CdFeC2O6 (R-3)

This crystal was built from CaCO3 (R-3c) by replacing 50% of the Ca by Cd in an ordered pattern, then replacing Ca by Fe.

Method
PBEsol: plane-wave DFT (GPAW), gave the structure
mBJ: DFT with a model potential (VASP), at the PBEsol geometry
PET-OMat-S: machine-learned potential, relaxed for itself

Computing times, on virtual CPUs of a shared server
Method | k-points | One run
PBEsol (GPAW) | 6×6×6 | 3.2 min on 6 CPUs
mBJ (VASP) | 6×6×6 | not given
HSE06 (VASP) | 3×3×3 | not given
PET-OMat-S | n/a | under 1 s on 1 CPU
One run is the wall time to compute the 10-atom cell from scratch, at fixed geometry with those k-points, plus any analysis of its bands, orbitals and charges, which differs between methods.

The formation energy's elemental references include diamond-cubic C. The spins were started parallel, and another order may lie lower.

Structure
data_CdFeC2O6
_symmetry_space_group_name_H-M 'R-3'
_symmetry_Int_Tables_number 148
_cell_length_a 4.805
_cell_length_b 4.805
_cell_length_c 15.588
_cell_angle_alpha 90
_cell_angle_beta 90
_cell_angle_gamma 120
loop_
_atom_site_label
_atom_site_fract_x
_atom_site_fract_y
_atom_site_fract_z
C1 0 0 0.2455
O1 0.0206 0.2788 0.2459
Cd1 0 0 0
Fe1 0 0 0.5

Cd has 6 O at 2.29 Å; Fe has 6 O at 2.11 Å; C has 3 O at 1.29 Å.

Properties
Property | Method and value
Band gap (eV) | PBEsol gives 0.00, mBJ gives 2.28
Formation energy (eV/atom) | PBEsol gives −1.303
Spin moment per atom (μB) | PBEsol gives 0.40, mBJ gives 0.40
Volume per atom (Å³) | PBEsol gives 10.39, PET-OMat-S gives 11.09
Bulk modulus (GPa) | PET-OMat-S gives 95

It has no band gap in PBEsol.

Stability
At 0 K, PET-OMat-S finds no imaginary vibration in a supercell of 80 atoms.